Relaxed structures: AlBN2

In AlBN2, every N atom was replaced by P or As. Each began in the structure of AlBN2, and the atoms and the lattice relaxed within its symmetry.

AlBN2 (P-3m1), unstable to distortion according to a learned potential, relaxed in PBE+D4 (CP2K):
{"group": "P-3m1", "cell": {"a": 2.859, "c": 13.485}, "sites": [["Al", "2c", 0, 0, 0.127], ["B", "2c", 0, 0, 0.3759], ["N", "2d", "1/3", "2/3", 0.1272], ["N", "2d", "1/3", "2/3", 0.624]]}

AlBP2 (P-3m1), unstable to distortion according to a learned potential, relaxed in PBE+D4 (CP2K):
{"group": "P-3m1", "cell": {"a": 3.253, "c": 13.261}, "sites": [["Al", "2c", 0, 0, 0.2049], ["B", "2c", 0, 0, 0.3687], ["P", "2d", "1/3", "2/3", 0.0991], ["P", "2d", "1/3", "2/3", 0.6033]]}

AlBAs2 (P-3m1), unstable to distortion according to a learned potential, relaxed in PBE+D4 (CP2K):
{"group": "P-3m1", "cell": {"a": 3.409, "c": 13.892}, "sites": [["Al", "2c", 0, 0, 0.212], ["As", "2d", "1/3", "2/3", 0.103], ["As", "2d", "1/3", "2/3", 0.5971], ["B", "2c", 0, 0, 0.3651]]}
